Relaxed structures from a DFT study of Ta on In's site in InP (F-43m)

They can include metastable forms and reference structures, such as a clean host or a free molecule. Learned potentials proposed many of the starting structures, and made any amorphous part.

A periodic cell (In26P27Ta, charge +2), relaxed in HSE06:
54
Lattice="-8.8286 0 8.8286 0 8.8286 8.8286 -8.8286 8.8286 0" pbc="T T T"
In -5.863 5.871 0.046
In -2.96 2.966 0.053
In -5.883 2.953 2.947
In -2.949 5.889 2.949
In -2.967 0.058 2.967
In -0.05 2.967 2.959
In -8.787 5.871 2.965
In -5.873 8.802 2.956
P -4.412 4.413 4.415
P -7.358 7.364 4.424
P -10.288 10.292 4.43
In -5.861 0.06 5.861
In -8.781 2.964 5.872
In -2.944 2.952 5.882
In -11.763 5.898 5.894
In -5.88 5.888 5.879
In -0.045 5.872 5.863
In -8.824 8.829 5.905
In -2.957 8.8 5.872
In -5.897 11.771 5.896
P -7.364 4.43 7.363
P -10.299 7.358 7.357
P -4.425 7.365 7.359
P -13.224 10.292 7.367
P -7.356 10.3 7.358
P -10.291 13.229 7.364
In -5.869 2.966 8.774
In -8.829 5.911 8.828
In -2.966 5.871 8.781
In -11.751 8.829 8.832
In -5.905 8.83 8.825
In -8.827 11.755 8.829
Ta -8.82 17.597 8.835
P -16.294 10.218 10.186
P -10.253 16.256 10.244
P -10.292 4.43 10.294
P -13.232 7.365 10.3
P -7.356 7.358 10.301
P -10.299 10.301 10.301
P -4.43 10.293 10.292
P -13.245 13.239 10.303
P -7.363 13.23 10.296
In -5.893 5.898 11.762
In -8.832 8.83 11.752
In -11.761 11.771 11.759
P -10.298 7.366 13.234
P -13.242 10.316 13.244
P -7.367 10.294 13.228
P -16.18 13.24 13.241
P -10.305 13.238 13.247
P -13.242 16.181 13.244
P -13.24 13.239 16.182
P -16.235 16.256 16.236
P -10.182 10.202 16.312

A periodic cell (In26P27Ta, charge +1, net moment 1 μB), relaxed in HSE06:
54
Lattice="-8.8286 0 8.8286 0 8.8286 8.8286 -8.8286 8.8286 0" pbc="T T T"
In -2.94 2.948 0.032
In -5.859 5.867 0.025
In -8.805 5.887 2.946
In -2.946 5.89 2.949
In -2.951 0.031 2.952
In -5.887 2.953 2.951
In -0.032 2.96 2.954
In -5.876 8.818 2.952
P -4.412 4.414 4.415
P -7.359 7.363 4.421
P -10.292 10.295 4.425
In -5.879 0.03 5.878
In -8.798 2.959 5.874
In -2.941 2.952 5.879
In -11.767 5.899 5.891
In -5.884 5.888 5.878
In -0.026 5.886 5.881
In -8.825 8.832 5.899
In -2.95 8.816 5.88
In -5.891 11.774 5.898
P -7.362 4.426 7.359
P -10.298 7.359 7.359
P -4.426 7.359 7.354
P -13.232 10.299 7.357
P -7.355 10.298 7.361
P -10.295 13.233 7.361
In -5.889 2.949 8.8
In -8.829 5.903 8.828
In -2.967 5.871 8.803
In -11.763 8.834 8.827
In -5.893 8.832 8.83
In -8.828 11.765 8.828
Ta -8.823 17.615 8.832
P -16.26 10.231 10.22
P -10.279 16.239 10.228
P -10.294 4.427 10.3
P -13.23 7.361 10.303
P -7.358 7.36 10.299
P -10.299 10.299 10.297
P -4.425 10.299 10.303
P -13.256 13.234 10.302
P -7.36 13.233 10.298
In -5.891 5.899 11.765
In -8.832 8.833 11.758
In -11.767 11.774 11.756
P -10.296 7.363 13.238
P -13.24 10.321 13.244
P -7.364 10.295 13.235
P -16.177 13.243 13.246
P -10.308 13.243 13.239
P -13.243 16.186 13.244
P -13.226 13.231 16.182
P -10.22 10.225 16.276
P -16.209 16.232 16.258

A periodic cell (In26P27Ta, net moment 2 μB), relaxed in HSE06:
54
Lattice="-8.8286 0 8.8286 0 8.8286 8.8286 -8.8286 8.8286 0" pbc="T T T"
In -2.937 2.942 0.008
In -5.887 5.888 0.005
In -2.932 0.001 2.933
In -5.882 2.946 2.948
In -0.005 2.942 2.936
In -8.825 5.886 2.942
P -4.413 4.417 4.415
P -7.356 7.358 4.417
P -10.299 10.299 4.415
In -5.894 0.001 5.895
In -8.823 2.944 5.893
In -2.946 2.946 5.881
In -11.771 5.894 5.887
In -5.885 5.892 5.884
In -0.003 5.889 5.888
In -8.829 8.835 5.885
In -5.892 11.777 5.891
P -7.356 4.422 7.357
P -10.298 7.36 7.358
P -4.416 7.358 7.357
P -13.24 10.298 7.357
P -7.356 10.297 7.359
P -10.299 13.234 7.356
In -5.892 2.942 8.82
In -8.829 5.894 8.829
In -2.94 5.889 8.823
In -11.771 8.834 8.827
In -5.885 8.834 8.831
In -8.829 11.773 8.828
Ta -8.826 17.632 8.831
P -16.245 10.246 10.238
P -10.246 16.227 10.247
P -10.3 4.422 10.303
P -13.239 7.359 10.301
P -7.358 7.359 10.3
P -10.298 10.298 10.301
P -4.415 10.299 10.303
P -13.246 13.24 10.3
P -7.355 13.234 10.302
In -11.772 5.893 11.773
In -5.886 5.895 11.77
In -14.715 8.833 11.77
In -8.828 8.835 11.773
In -11.767 11.778 11.765
P -10.3 7.359 13.243
P -13.242 10.316 13.244
P -7.356 10.3 13.244
P -16.184 13.241 13.24
P -10.303 13.239 13.247
P -13.241 16.192 13.244
In -11.771 8.833 14.717
P -10.238 10.244 16.249
P -13.239 13.239 16.185
P -16.237 16.228 16.241

A periodic cell (In26P27Ta, charge -2, net moment 2 μB), relaxed in HSE06:
54
Lattice="-8.8286 0 8.8286 0 8.8286 8.8286 -8.8286 8.8286 0" pbc="T T T"
In -5.892 8.832 2.939
P -4.411 4.41 4.416
P -7.364 7.344 4.402
P -10.31 10.288 4.384
In -5.884 5.897 5.888
In -8.832 8.84 5.863
In -2.936 8.825 5.89
In -11.786 11.733 5.875
In -8.801 14.727 5.945
P -13.279 10.285 7.346
P -10.313 13.208 7.343
P -7.356 4.416 7.354
P -4.396 7.341 7.371
P -10.305 7.362 7.351
P -7.348 10.289 7.356
Ta -8.842 0.157 8.815
In -8.832 5.894 8.826
In -11.795 8.839 8.822
In -5.86 8.837 8.837
In -14.707 11.771 8.845
In -8.825 11.777 8.832
In -2.963 11.777 8.819
In -5.945 14.722 8.802
In -11.706 14.727 8.86
P -10.08 16.257 10.095
P -10.302 4.415 10.304
P -13.26 7.345 10.29
P -7.353 7.359 10.305
P -16.211 10.268 10.285
P -10.304 10.29 10.305
P -4.374 10.278 10.319
P -7.335 13.205 10.322
P -13.239 13.261 10.306
In -8.85 14.724 11.716
In -11.661 17.522 11.679
In -11.773 5.899 11.768
In -8.822 8.838 11.793
In -5.866 11.727 11.788
In -17.642 11.777 11.788
In -11.779 11.778 11.778
In -14.686 14.739 11.798
P -13.239 10.297 13.246
P -10.318 13.268 13.234
P -13.245 16.263 13.242
P -10.288 7.34 13.257
P -7.341 10.28 13.277
P -16.172 13.263 13.251
In -14.704 11.777 14.709
In -8.838 11.786 14.684
In -11.802 14.742 14.685
In -14.815 17.522 14.818
P -10.293 10.298 16.181
P -13.246 13.263 16.174
P -16.395 16.255 16.401

A periodic cell (In26P27Ta, charge -4), relaxed in HSE06:
54
Lattice="-8.8286 0 8.8286 0 8.8286 8.8286 -8.8286 8.8286 0" pbc="T T T"
P -4.412 4.398 4.414
P -7.358 7.331 4.396
P -10.327 10.276 4.375
In -8.839 8.826 5.84
In -5.89 5.882 5.9
In -2.958 8.759 5.865
In -11.772 11.733 5.889
P -10.321 7.347 7.337
P -13.287 10.275 7.332
P -7.365 10.29 7.346
P -10.318 13.231 7.343
P -7.353 4.378 7.359
P -4.397 7.309 7.393
In -8.846 5.864 8.814
In -11.818 8.826 8.819
In -5.869 8.833 8.825
In -8.828 11.799 8.831
In -2.98 11.768 8.793
In -14.742 11.692 8.901
In -11.661 14.756 8.932
P -10.016 16.333 10.067
P -16.28 10.136 10.207
P -10.296 4.373 10.307
P -13.265 7.334 10.3
P -7.361 7.341 10.296
P -10.313 10.29 10.293
P -4.382 10.266 10.315
P -13.254 13.244 10.276
P -7.338 13.236 10.319
In -14.743 8.856 11.748
In -17.583 11.688 11.75
In -8.896 14.756 11.703
In -11.652 17.488 11.657
In -11.757 5.882 11.762
In -8.834 8.831 11.788
In -5.884 11.73 11.77
In -11.805 11.776 11.781
In -14.689 14.697 11.796
P -13.239 10.281 13.246
P -16.202 13.242 13.233
P -10.33 13.26 13.224
P -13.267 16.264 13.224
P -10.264 7.305 13.258
P -7.342 10.267 13.27
In -14.704 11.775 14.682
In -8.858 11.772 14.671
In -11.829 14.721 14.664
In -17.555 14.753 14.825
In -14.84 17.489 14.835
P -10.38 10.319 16.094
P -13.265 13.258 16.168
P -16.436 16.339 16.471
Ta -8.945 9.047 17.551
In -14.791 14.764 17.586

A periodic cell (In26P27Ta, charge -3, net moment 1 μB), relaxed in HSE06:
54
Lattice="-8.8286 0 8.8286 0 8.8286 8.8286 -8.8286 8.8286 0" pbc="T T T"
In -2.961 5.889 2.929
P -4.417 4.389 4.412
P -7.368 7.336 4.394
P -10.32 10.274 4.365
In -8.838 8.835 5.846
In -5.889 5.89 5.885
In -2.944 8.772 5.902
In -11.784 11.714 5.875
In -8.799 14.707 5.951
P -7.36 4.403 7.348
P -10.324 7.361 7.339
P -13.303 10.282 7.338
P -10.325 13.2 7.347
P -4.394 7.301 7.389
P -7.351 10.278 7.351
Ta -8.902 0.208 8.709
In -8.842 5.888 8.809
In -11.816 8.84 8.816
In -5.856 8.823 8.829
In -8.823 11.775 8.831
In -2.994 11.78 8.805
In -5.971 14.732 8.813
In -14.745 11.739 8.874
In -11.671 14.742 8.916
P -9.982 16.298 10.029
P -16.277 10.201 10.238
P -10.312 4.405 10.292
P -7.356 7.346 10.301
P -13.28 7.353 10.296
P -10.313 10.285 10.303
P -4.363 10.252 10.316
P -13.253 13.242 10.29
P -7.34 13.197 10.337
In -11.614 17.464 11.633
In -8.881 14.744 11.707
In -8.831 8.827 11.79
In -14.756 8.865 11.765
In -17.638 11.743 11.76
In -5.867 11.695 11.78
In -11.795 11.773 11.787
In -14.68 14.719 11.798
P -16.184 13.242 13.236
P -10.334 13.267 13.228
P -13.253 16.279 13.218
P -10.29 7.314 13.252
P -13.23 10.276 13.255
P -7.347 10.262 13.279
In -14.697 11.767 14.701
In -8.849 11.787 14.665
In -11.827 14.74 14.665
In -14.835 17.484 14.831
P -10.369 10.34 16.111
P -13.271 13.281 16.174
P -16.429 16.248 16.415

A periodic cell (In26P27Ta, charge -1, net moment 3 μB), relaxed in HSE06:
54
Lattice="-8.8286 0 8.8286 0 8.8286 8.8286 -8.8286 8.8286 0" pbc="T T T"
In -5.889 8.832 2.943
P -4.412 4.41 4.416
P -7.355 7.351 4.415
P -10.303 10.296 4.408
In -5.889 5.887 5.891
In -8.827 8.834 5.879
In -2.939 8.826 5.886
In -11.769 11.769 5.889
P -7.357 4.402 7.36
P -4.409 7.349 7.36
P -10.302 7.357 7.357
P -13.252 10.296 7.354
P -7.355 10.303 7.357
P -10.301 13.248 7.355
Ta -8.842 0.064 8.816
In -8.83 5.883 8.828
In -11.781 8.834 8.831
In -5.877 8.834 8.826
In -8.827 11.788 8.83
In -14.73 11.752 8.851
In -11.741 14.744 8.852
P -10.196 16.253 10.212
P -10.297 4.401 10.301
P -13.245 7.351 10.303
P -7.354 7.356 10.3
P -16.218 10.222 10.272
P -10.301 10.303 10.301
P -4.403 10.295 10.305
P -13.244 13.243 10.291
P -7.352 13.247 10.306
In -11.734 17.624 11.737
In -11.767 5.887 11.767
In -8.83 8.834 11.776
In -17.636 11.754 11.761
In -11.778 11.779 11.781
In -5.886 11.768 11.77
In -14.708 14.713 11.776
In -8.844 14.74 11.751
P -10.296 7.349 13.245
P -13.238 10.298 13.247
P -16.188 13.242 13.242
P -10.298 13.245 13.246
P -13.243 16.204 13.244
P -7.352 10.294 13.25
In -14.703 11.779 14.708
In -8.843 11.762 14.716
In -17.634 14.742 14.74
In -11.777 14.712 14.709
In -14.751 17.625 14.751
P -10.283 10.251 16.197
P -13.24 13.246 16.192
P -16.278 16.253 16.287
In -11.765 11.761 17.64
In -14.739 14.741 17.641

A periodic cell (In26P27Ta, charge +2), relaxed in DD-RSH-CAM:
54
Lattice="-8.8286 0 8.8286 0 8.8286 8.8286 -8.8286 8.8286 0" pbc="T T T"
In -5.865 5.873 0.044
In -2.957 2.964 0.051
In -5.883 2.953 2.947
In -2.949 5.889 2.949
In -2.965 0.057 2.965
In -0.048 2.964 2.956
In -8.789 5.872 2.964
In -5.875 8.805 2.954
P -4.412 4.413 4.415
P -7.357 7.365 4.423
P -10.287 10.292 4.43
In -5.863 0.059 5.862
In -8.783 2.961 5.875
In -2.944 2.952 5.882
In -11.763 5.898 5.894
In -5.881 5.888 5.879
In -0.043 5.873 5.864
In -8.823 8.828 5.905
In -2.955 8.803 5.875
In -5.898 11.771 5.896
P -7.365 4.43 7.364
P -10.299 7.358 7.357
P -4.424 7.366 7.358
P -13.224 10.292 7.368
P -7.356 10.3 7.358
P -10.29 13.23 7.365
In -5.872 2.964 8.776
In -8.829 5.911 8.829
In -2.964 5.872 8.782
In -11.751 8.828 8.833
In -5.905 8.829 8.825
In -8.827 11.755 8.83
Ta -8.82 17.594 8.835
P -16.298 10.215 10.182
P -10.251 16.259 10.242
P -10.292 4.43 10.294
P -13.233 7.366 10.301
P -7.356 7.358 10.301
P -10.299 10.301 10.301
P -4.43 10.293 10.291
P -13.245 13.239 10.302
P -7.364 13.231 10.295
In -5.893 5.898 11.762
In -8.833 8.829 11.752
In -11.761 11.77 11.759
P -10.299 7.367 13.235
P -13.242 10.317 13.244
P -7.368 10.294 13.229
P -16.181 13.24 13.241
P -10.305 13.237 13.247
P -13.242 16.182 13.244
P -13.239 13.239 16.182
P -16.237 16.258 16.239
P -10.178 10.199 16.317

A periodic cell (In26P27Ta, charge +1, net moment 1 μB), relaxed in DD-RSH-CAM:
54
Lattice="-8.8286 0 8.8286 0 8.8286 8.8286 -8.8286 8.8286 0" pbc="T T T"
In -2.933 2.941 0.027
In -5.861 5.871 0.024
In -2.948 0.031 2.949
In -0.026 2.953 2.947
In -8.811 5.893 2.94
In -5.883 8.823 2.945
In -5.89 2.95 2.95
In -2.943 5.892 2.951
P -4.414 4.414 4.415
P -7.36 7.364 4.413
P -10.289 10.294 4.421
In -5.882 0.029 5.882
In -8.806 2.951 5.883
In -2.939 2.95 5.879
In -11.767 5.895 5.889
In -5.886 5.891 5.878
In -0.021 5.891 5.886
In -8.824 8.831 5.897
In -2.943 8.822 5.886
In -5.888 11.774 5.896
P -7.362 4.424 7.356
P -10.3 7.359 7.358
P -4.423 7.362 7.353
P -13.233 10.301 7.357
P -7.354 10.301 7.36
P -10.294 13.237 7.361
In -5.895 2.944 8.802
In -8.829 5.9 8.828
In -2.964 5.874 8.803
In -11.766 8.832 8.827
In -5.891 8.833 8.829
In -8.827 11.766 8.829
Ta -8.821 17.609 8.833
P -16.264 10.228 10.211
P -10.28 16.245 10.223
P -10.295 4.425 10.301
P -13.233 7.362 10.305
P -7.356 7.358 10.3
P -10.301 10.301 10.298
P -4.423 10.301 10.302
P -13.256 13.234 10.296
P -7.36 13.238 10.299
In -5.89 5.894 11.768
In -8.832 8.832 11.759
In -11.769 11.775 11.759
P -10.295 7.366 13.244
P -13.24 10.313 13.244
P -7.367 10.295 13.239
P -16.183 13.242 13.248
P -10.303 13.243 13.239
P -13.243 16.19 13.244
P -13.226 13.231 16.189
P -10.216 10.219 16.285
P -16.208 16.237 16.262

A periodic cell (In26P27Ta, net moment 2 μB), relaxed in DD-RSH-CAM:
54
Lattice="-8.8286 0 8.8286 0 8.8286 8.8286 -8.8286 8.8286 0" pbc="T T T"
In -2.93 2.935 0.004
In -2.929 0 2.93
In -5.885 2.945 2.945
In -8.831 5.891 2.94
P -4.414 4.415 4.415
P -7.355 7.359 4.411
P -10.298 10.3 4.412
In -5.898 0.001 5.899
In -8.827 2.935 5.899
In -2.943 2.945 5.883
In -11.774 5.892 5.884
In -5.886 5.894 5.885
In -8.829 8.833 5.883
In -5.889 11.779 5.889
P -7.356 4.418 7.356
P -10.3 7.357 7.357
P -4.412 7.36 7.356
P -13.242 10.301 7.357
P -7.356 10.299 7.358
P -10.299 13.241 7.357
In -5.899 2.935 8.825
In -14.718 5.892 8.828
In -8.828 5.891 8.829
In -2.937 5.894 8.828
In -11.774 8.833 8.828
In -5.883 8.833 8.83
In -8.828 11.776 8.829
Ta -8.825 17.63 8.831
P -16.247 10.242 10.238
P -10.247 16.23 10.248
P -10.3 4.419 10.302
P -13.244 7.359 10.302
P -7.355 7.358 10.303
P -10.299 10.299 10.3
P -4.412 10.3 10.302
P -13.246 13.239 10.294
P -7.355 13.242 10.302
In -8.83 2.936 11.758
In -11.771 5.893 11.773
In -5.884 5.891 11.772
In -14.719 8.84 11.765
In -8.828 8.834 11.775
In -11.769 11.779 11.768
P -10.3 7.36 13.247
P -13.242 10.312 13.244
P -7.356 10.3 13.246
P -16.19 13.239 13.239
P -10.297 13.238 13.249
P -13.242 16.199 13.243
In -8.827 5.893 14.719
In -11.765 8.84 14.722
P -13.236 13.238 16.191
P -16.236 16.23 16.24
P -10.236 10.241 16.251

A periodic cell (In26P27Ta, charge -2, net moment 2 μB), relaxed in DD-RSH-CAM:
54
Lattice="-8.8286 0 8.8286 0 8.8286 8.8286 -8.8286 8.8286 0" pbc="T T T"
In -5.892 8.832 2.939
P -4.411 4.41 4.416
P -7.364 7.344 4.402
P -10.31 10.288 4.384
In -5.884 5.897 5.888
In -8.832 8.84 5.863
In -2.936 8.825 5.89
In -11.786 11.733 5.875
In -8.801 14.727 5.945
P -13.279 10.285 7.346
P -10.313 13.208 7.343
P -7.356 4.416 7.354
P -4.396 7.341 7.371
P -10.305 7.362 7.351
P -7.348 10.289 7.356
Ta -8.842 0.157 8.815
In -8.832 5.894 8.826
In -11.795 8.839 8.822
In -5.86 8.837 8.837
In -14.707 11.771 8.845
In -8.825 11.777 8.832
In -2.963 11.777 8.819
In -5.945 14.722 8.802
In -11.706 14.727 8.86
P -10.08 16.257 10.095
P -10.302 4.415 10.304
P -13.26 7.345 10.29
P -7.353 7.359 10.305
P -16.211 10.268 10.285
P -10.304 10.29 10.305
P -4.374 10.278 10.319
P -7.335 13.205 10.322
P -13.239 13.261 10.306
In -8.85 14.724 11.716
In -11.661 17.522 11.679
In -11.773 5.899 11.768
In -8.822 8.838 11.793
In -5.866 11.727 11.788
In -17.642 11.777 11.788
In -11.779 11.778 11.778
In -14.686 14.739 11.798
P -13.239 10.297 13.246
P -10.318 13.268 13.234
P -13.245 16.263 13.242
P -10.288 7.34 13.257
P -7.341 10.28 13.277
P -16.172 13.263 13.251
In -14.704 11.777 14.709
In -8.838 11.786 14.684
In -11.802 14.742 14.685
In -14.815 17.522 14.818
P -10.293 10.298 16.181
P -13.246 13.263 16.174
P -16.395 16.255 16.401

A periodic cell (In26P27Ta, charge -4), relaxed in DD-RSH-CAM:
54
Lattice="-8.8286 0 8.8286 0 8.8286 8.8286 -8.8286 8.8286 0" pbc="T T T"
In -3.004 3.009 0.016
P -4.428 4.403 4.402
P -7.361 7.361 4.355
P -10.328 10.273 4.375
In -8.803 3.007 5.821
In -8.828 8.825 5.84
In -5.898 5.915 5.869
In -11.801 11.723 5.872
In -2.809 8.645 6.013
In -8.715 14.67 5.968
P -10.31 7.356 7.349
P -13.3 10.269 7.336
P -10.322 13.189 7.337
P -7.324 4.419 7.365
P -4.396 7.25 7.428
P -7.343 10.264 7.361
In -8.829 5.883 8.83
In -11.822 8.826 8.827
In -5.843 8.809 8.841
In -8.821 11.773 8.834
In -14.758 11.689 8.9
In -11.676 14.677 8.952
P -10.065 16.356 9.988
P -16.369 10.145 10.135
P -10.3 4.421 10.335
P -7.328 7.326 10.326
P -13.318 7.368 10.291
P -10.297 10.264 10.309
P -4.374 10.273 10.322
P -13.24 13.177 10.328
P -7.349 13.245 10.303
In -11.637 17.487 11.65
In -14.756 8.961 11.741
In -17.603 11.695 11.74
In -8.913 14.805 11.652
In -11.804 5.922 11.752
In -8.816 8.809 11.807
In -11.776 11.714 11.845
In -5.897 11.731 11.756
In -14.657 14.68 11.821
P -10.233 7.248 13.248
P -16.148 13.176 13.241
P -10.313 13.293 13.197
P -13.254 16.274 13.233
P -13.152 10.18 13.328
P -7.333 10.272 13.275
In -14.637 11.711 14.706
In -11.811 14.724 14.673
In -14.848 17.481 14.846
P -10.442 10.484 16.036
P -13.29 13.294 16.174
P -16.524 16.356 16.411
Ta -9.056 9.108 17.438
In -14.845 14.813 17.559

A periodic cell (In26P27Ta, charge -3, net moment 1 μB), relaxed in DD-RSH-CAM:
54
Lattice="-8.8286 0 8.8286 0 8.8286 8.8286 -8.8286 8.8286 0" pbc="T T T"
P -4.417 4.391 4.412
P -7.368 7.337 4.394
P -10.322 10.274 4.361
In -8.839 8.836 5.846
In -5.889 5.89 5.885
In -2.942 8.767 5.9
In -11.786 11.713 5.873
In -8.794 14.708 5.953
P -7.361 4.401 7.349
P -10.325 7.362 7.339
P -13.307 10.28 7.336
P -10.325 13.201 7.344
P -4.394 7.301 7.391
P -7.352 10.279 7.351
Ta -8.908 0.218 8.709
In -8.844 5.888 8.81
In -11.818 8.841 8.816
In -5.856 8.825 8.831
In -8.823 11.777 8.831
In -2.995 11.78 8.804
In -5.971 14.732 8.812
In -14.744 11.74 8.873
In -11.673 14.738 8.913
P -9.983 16.292 10.027
P -16.276 10.202 10.236
P -10.312 4.404 10.292
P -7.356 7.346 10.301
P -13.282 7.354 10.294
P -4.359 10.25 10.319
P -10.312 10.285 10.301
P -13.252 13.243 10.293
P -7.337 13.197 10.339
In -11.611 17.461 11.633
In -8.876 14.742 11.708
In -11.789 5.891 11.756
In -8.831 8.828 11.79
In -14.753 8.866 11.766
In -17.636 11.744 11.759
In -5.865 11.692 11.782
In -11.794 11.769 11.789
In -14.681 14.721 11.799
P -16.183 13.243 13.236
P -10.334 13.272 13.225
P -13.255 16.285 13.219
P -10.286 7.311 13.251
P -13.229 10.273 13.258
P -7.344 10.258 13.283
In -14.696 11.766 14.702
In -8.849 11.789 14.66
In -11.828 14.741 14.665
In -14.841 17.479 14.837
P -10.369 10.342 16.107
P -13.271 13.282 16.174
P -16.436 16.251 16.425

A periodic cell (In26P27Ta, charge -1, net moment 3 μB), relaxed in DD-RSH-CAM:
54
Lattice="-8.8286 0 8.8286 0 8.8286 8.8286 -8.8286 8.8286 0" pbc="T T T"
In -5.89 8.834 2.943
P -4.413 4.411 4.416
P -7.355 7.352 4.415
P -10.303 10.296 4.407
In -5.889 5.886 5.892
In -8.827 8.834 5.878
In -11.77 11.769 5.889
P -7.357 4.401 7.359
P -4.409 7.35 7.36
P -10.302 7.357 7.357
P -13.253 10.297 7.354
P -7.355 10.303 7.357
P -10.302 13.249 7.355
Ta -8.842 0.062 8.816
In -8.83 5.882 8.828
In -11.781 8.834 8.831
In -5.877 8.834 8.826
In -8.827 11.788 8.83
In -14.731 11.751 8.853
In -11.741 14.744 8.851
P -10.194 16.254 10.21
P -10.297 4.4 10.301
P -13.246 7.352 10.303
P -7.355 7.356 10.3
P -16.222 10.219 10.269
P -10.301 10.303 10.301
P -4.402 10.295 10.305
P -13.243 13.244 10.291
P -7.351 13.248 10.307
In -11.733 17.623 11.736
In -11.767 5.887 11.767
In -8.83 8.834 11.776
In -17.634 11.753 11.76
In -11.778 11.779 11.781
In -5.886 11.767 11.77
In -14.708 14.713 11.776
In -8.844 14.74 11.751
P -10.296 7.35 13.245
P -13.238 10.297 13.247
P -16.189 13.244 13.243
P -10.297 13.246 13.245
P -13.243 16.205 13.244
P -7.352 10.294 13.251
In -11.766 8.827 14.715
In -14.703 11.778 14.708
In -8.845 11.762 14.717
In -17.634 14.742 14.741
In -11.777 14.712 14.709
In -14.752 17.623 14.752
P -10.28 10.249 16.2
P -13.241 13.247 16.192
P -16.28 16.254 16.289
In -11.764 11.76 17.638
In -14.739 14.742 17.642
